Relaxed structures: SrAsH

In SrAsH, every Sr atom was replaced by Ca or Ba. Each began in the structure of SrAsH, and the atoms and the lattice relaxed within its symmetry.

SrAsH (P21/m), relaxed in PBEsol+SOC (our DFT code):
{"group": "P2_1/m", "cell": {"a": 4.292, "b": 4.729, "c": 6.374, "beta": 97.88}, "sites": [["As", "2e", 0.2682, 0.25, 0.7608], ["H", "2e", 0.0501, 0.75, 0.3922], ["Sr", "2e", 0.2387, 0.25, 0.2547]]}

SrAsH (P21/m), relaxed in rSCAN (VASP):
{"group": "P2_1/m", "cell": {"a": 4.381, "b": 4.774, "c": 6.471, "beta": 97.3}, "sites": [["As", "2e", 0.2674, 0.25, 0.7607], ["H", "2e", 0.037, 0.75, 0.3886], ["Sr", "2e", 0.241, 0.25, 0.2534]]}

SrAsH (P21/m), relaxed in PBEsol0+SOC (our DFT code):
{"group": "P2_1/m", "cell": {"a": 4.314, "b": 4.732, "c": 6.393, "beta": 97.65}, "sites": [["As", "2e", 0.2662, 0.25, 0.7598], ["H", "2e", 0.0448, 0.75, 0.3911], ["Sr", "2e", 0.2406, 0.25, 0.2536]]}

SrAsH (P21/m), relaxed in PBEsol+D3 (SIESTA):
{"group": "P2_1/m", "cell": {"a": 4.243, "b": 4.737, "c": 6.346, "beta": 98.99}, "sites": [["As", "2e", 0.2667, 0.25, 0.7609], ["H", "2e", 0.0623, 0.75, 0.3972], ["Sr", "2e", 0.241, 0.25, 0.254]]}

CaAsH (P21/m), relaxed in PBEsol (VASP):
{"group": "P2_1/m", "cell": {"a": 4.087, "b": 4.49, "c": 6.049, "beta": 98.13}, "sites": [["As", "2e", 0.2749, 0.25, 0.765], ["Ca", "2e", 0.2346, 0.25, 0.2562], ["H", "2e", 0.0613, 0.75, 0.3985]]}

CaAsH (P21/m), relaxed in r2SCAN (our DFT code):
{"group": "P2_1/m", "cell": {"a": 4.158, "b": 4.528, "c": 6.129, "beta": 97.42}, "sites": [["As", "2e", 0.2721, 0.25, 0.7634], ["Ca", "2e", 0.2386, 0.25, 0.2539], ["H", "2e", 0.0484, 0.75, 0.3938]]}

CaAsH (P21/m), relaxed in PBEsol+SOC (our DFT code):
{"group": "P2_1/m", "cell": {"a": 4.082, "b": 4.484, "c": 6.042, "beta": 98.06}, "sites": [["As", "2e", 0.2744, 0.25, 0.7647], ["Ca", "2e", 0.235, 0.25, 0.256], ["H", "2e", 0.0607, 0.75, 0.3981]]}

CaAsH (P21/m), relaxed in rSCAN (VASP):
{"group": "P2_1/m", "cell": {"a": 4.157, "b": 4.53, "c": 6.13, "beta": 97.33}, "sites": [["As", "2e", 0.2727, 0.25, 0.7637], ["Ca", "2e", 0.2389, 0.25, 0.2539], ["H", "2e", 0.0485, 0.75, 0.3934]]}

CaAsH (P21/m), relaxed in PBEsol0+SOC (our DFT code):
{"group": "P2_1/m", "cell": {"a": 4.105, "b": 4.498, "c": 6.07, "beta": 97.87}, "sites": [["As", "2e", 0.272, 0.25, 0.7629], ["Ca", "2e", 0.2378, 0.25, 0.254], ["H", "2e", 0.055, 0.75, 0.3969]]}

CaAsH (P21/m), relaxed in PBEsol+D3 (SIESTA):
{"group": "P2_1/m", "cell": {"a": 4.046, "b": 4.476, "c": 6.01, "beta": 98.73}, "sites": [["As", "2e", 0.2729, 0.25, 0.7645], ["Ca", "2e", 0.237, 0.25, 0.2554], ["H", "2e", 0.0711, 0.75, 0.4026]]}

BaAsH (P21/m), relaxed in PBEsol (VASP):
{"group": "P2_1/m", "cell": {"a": 4.532, "b": 4.971, "c": 6.726, "beta": 97.2}, "sites": [["As", "2e", 0.2603, 0.25, 0.7568], ["Ba", "2e", 0.2421, 0.25, 0.2542], ["H", "2e", 0.0404, 0.75, 0.3875]]}

BaAsH (P21/m), relaxed in r2SCAN (our DFT code):
{"group": "P2_1/m", "cell": {"a": 4.638, "b": 5.035, "c": 6.843, "beta": 96.76}, "sites": [["As", "2e", 0.2599, 0.25, 0.7572], ["Ba", "2e", 0.244, 0.25, 0.2531], ["H", "2e", 0.0259, 0.75, 0.3828]]}

BaAsH (P21/m), relaxed in PBEsol+SOC (our DFT code):
{"group": "P2_1/m", "cell": {"a": 4.533, "b": 4.969, "c": 6.724, "beta": 97.15}, "sites": [["As", "2e", 0.26, 0.25, 0.7566], ["Ba", "2e", 0.2423, 0.25, 0.2541], ["H", "2e", 0.0394, 0.75, 0.3871]]}

BaAsH (P21/m), relaxed in rSCAN (VASP):
{"group": "P2_1/m", "cell": {"a": 4.634, "b": 5.032, "c": 6.838, "beta": 96.72}, "sites": [["As", "2e", 0.2602, 0.25, 0.7573], ["Ba", "2e", 0.244, 0.25, 0.2531], ["H", "2e", 0.0266, 0.75, 0.3829]]}

BaAsH (P21/m), relaxed in PBEsol0+SOC (our DFT code):
{"group": "P2_1/m", "cell": {"a": 4.561, "b": 4.976, "c": 6.748, "beta": 97.0}, "sites": [["As", "2e", 0.2591, 0.25, 0.7563], ["Ba", "2e", 0.2434, 0.25, 0.2534], ["H", "2e", 0.0336, 0.75, 0.3856]]}

BaAsH (P21/m), relaxed in PBEsol+D3 (SIESTA):
{"group": "P2_1/m", "cell": {"a": 4.456, "b": 4.992, "c": 6.687, "beta": 99.13}, "sites": [["As", "2e", 0.2611, 0.25, 0.7582], ["Ba", "2e", 0.2421, 0.25, 0.2544], ["H", "2e", 0.0523, 0.75, 0.3927]]}

CaAsH (P21/m), held on the lattice of SrAsH, relaxed in HSE06 (our DFT code):
{"group": "P2_1/m", "cell": {"a": 4.376, "b": 4.787, "c": 6.474, "beta": 97.57}, "sites": [["As", "2e", 0.2729, 0.25, 0.7629], ["Ca", "2e", 0.247, 0.25, 0.25], ["H", "2e", 0.0323, 0.75, 0.3877]]}

CaAsH (P21/m), held on the lattice of SrAsH, relaxed in PBEsol (VASP):
{"group": "P2_1/m", "cell": {"a": 4.297, "b": 4.736, "c": 6.384, "beta": 97.93}, "sites": [["As", "2e", 0.2735, 0.25, 0.7633], ["Ca", "2e", 0.2411, 0.25, 0.2533], ["H", "2e", 0.0453, 0.75, 0.391]]}

CaAsH (P21/m), held on the lattice of SrAsH, relaxed in r2SCAN (our DFT code):
{"group": "P2_1/m", "cell": {"a": 4.38, "b": 4.777, "c": 6.471, "beta": 97.3}, "sites": [["As", "2e", 0.2726, 0.25, 0.7628], ["Ca", "2e", 0.2456, 0.25, 0.2502], ["H", "2e", 0.0307, 0.75, 0.3871]]}

CaAsH (P21/m), held on the lattice of SrAsH, relaxed in PBEsol+SOC (our DFT code):
{"group": "P2_1/m", "cell": {"a": 4.292, "b": 4.728, "c": 6.375, "beta": 97.88}, "sites": [["As", "2e", 0.2731, 0.25, 0.7631], ["Ca", "2e", 0.2416, 0.25, 0.2531], ["H", "2e", 0.0449, 0.75, 0.3904]]}

CaAsH (P21/m), held on the lattice of SrAsH, relaxed in rSCAN (VASP):
{"group": "P2_1/m", "cell": {"a": 4.38, "b": 4.775, "c": 6.471, "beta": 97.29}, "sites": [["As", "2e", 0.2726, 0.25, 0.7627], ["Ca", "2e", 0.2481, 0.25, 0.2496], ["H", "2e", 0.0316, 0.75, 0.3872]]}

CaAsH (P21/m), held on the lattice of SrAsH, relaxed in PBEsol0+SOC (our DFT code):
{"group": "P2_1/m", "cell": {"a": 4.315, "b": 4.732, "c": 6.393, "beta": 97.66}, "sites": [["As", "2e", 0.2716, 0.25, 0.762], ["Ca", "2e", 0.245, 0.25, 0.2508], ["H", "2e", 0.0389, 0.75, 0.3898]]}

CaAsH (P21/m), held on the lattice of SrAsH, relaxed in PBEsol+D3 (SIESTA):
{"group": "P2_1/m", "cell": {"a": 4.242, "b": 4.737, "c": 6.347, "beta": 98.99}, "sites": [["As", "2e", 0.2701, 0.25, 0.7623], ["Ca", "2e", 0.2461, 0.25, 0.2515], ["H", "2e", 0.0596, 0.75, 0.3954]]}
